Crystal record: RuRh5 (C2/m)

The starting structure is that of Rh (Fm-3m), with 1/6 of the Rh replaced by Ru in one ordered arrangement.

How was it computed?
Structure relaxed by PBEsol in the program Quantum ESPRESSO. Relaxed separately: the machine-learned potential PET-OMat-S.

Computing times, on virtual CPUs of a shared server
Method | k-points | One run
PBEsol (Quantum ESPRESSO) | 13×7×13 | 2.3 min on 16 CPUs
PET-OMat-S | n/a | under 1 s on 1 CPU
One run is the wall time to compute the 6-atom cell from scratch, at fixed geometry with those k-points, plus any analysis of its bands, orbitals and charges, which differs between methods.

The density of states is a broadened average over interpolated bands, and can be 20% or more from the value at the Fermi level itself.

Where are the atoms?
data_RuRh5
_symmetry_space_group_name_H-M 'C2/m'
_symmetry_Int_Tables_number 12
_cell_length_a 11.653
_cell_length_b 2.671
_cell_length_c 5.345
_cell_angle_alpha 90
_cell_angle_beta 103.25
_cell_angle_gamma 90
loop_
_atom_site_label
_atom_site_fract_x
_atom_site_fract_y
_atom_site_fract_z
Ru1 0 0 0.5
Rh1 0 0 0
Rh2 0.6654 0 0.3345
Rh3 0.3363 0 0.1697

What does the calculation predict?
Property | Method and value
Formation energy (eV/atom) | PBEsol gives 0.005, PET-OMat-S gives 0.007
Volume per atom (Å³) | PBEsol gives 13.50, PET-OMat-S gives 13.99
Bulk modulus (GPa) | PET-OMat-S gives 253
Density of states at E_F (states/eV per atom) | PBEsol gives 1.12

It has no band gap in PBEsol, and the states at the Fermi level are mainly Rh d.

What is known of its stability?
At 0 K, PET-OMat-S finds no imaginary vibration in a supercell of 48 atoms.